Cubic MnRuPtGa from first principles

The starting structure is that of Co2MnGa (Fm-3m), with Co replaced by equal parts of Ru and Pt in one ordered arrangement.

We optimised the atoms and lattice with plane-wave PBE in VASP, keeping the symmetry. We then ran r2SCAN (GPAW) on the result. For comparison we relaxed it with the machine-learned potential PET-OMat-S.

Computing times, on virtual CPUs of a shared server
Method | k-points | One run
PBE (VASP) | 11×11×11 | not given
r2SCAN (GPAW) | 11×11×11 | 4.3 min on 2 CPUs
PET-OMat-S | n/a | under 1 s on 1 CPU
One run is the wall time to compute the 4-atom cell from scratch, at fixed geometry with those k-points, plus any analysis of its bands, orbitals and charges, which differs between methods.

The density of states is a broadened average over interpolated bands, and can be 20% or more from the value at the Fermi level itself. The formation energy's elemental references include antiferromagnetic fcc Mn. The Fermi velocity is from interpolated bands, which at times puts it 10 to 20% too low. Bulk MnRuPtGa was computed with parallel spins. At its relaxed geometry under PBE, the lower of two antiparallel starts ends within 15 meV per magnetic atom, so the true order is left open.

Property | Method and value
Formation energy (eV/atom) | PBE gives −0.358, PET-OMat-S gives −0.369
Spin moment per atom (μB) | PBE gives 1.01, r2SCAN gives 1.04
Volume per atom (Å³) | PBE gives 14.22, PET-OMat-S gives 14.19
Bulk modulus (GPa) | PET-OMat-S gives 185
Density of states at E_F (states/eV per atom) | PBE gives 0.61, r2SCAN gives 0.54
Mean Fermi velocity (10⁵ m/s) | PBE gives 2.1, r2SCAN gives 2.8

It has no band gap in PBE, and the states at the Fermi level are mainly Ru d and Mn d.

At 0 K, PET-OMat-S finds no imaginary vibration in a supercell of 32 atoms.

The crystal is cubic, F-43m (No. 216), with a = 6.104 Å. Its sites are Mn 4b (0, 0, 1/2); Ga 4a (0, 0, 0); Ru 4d (1/4, 1/4, 3/4); Pt 4c (1/4, 1/4, 1/4).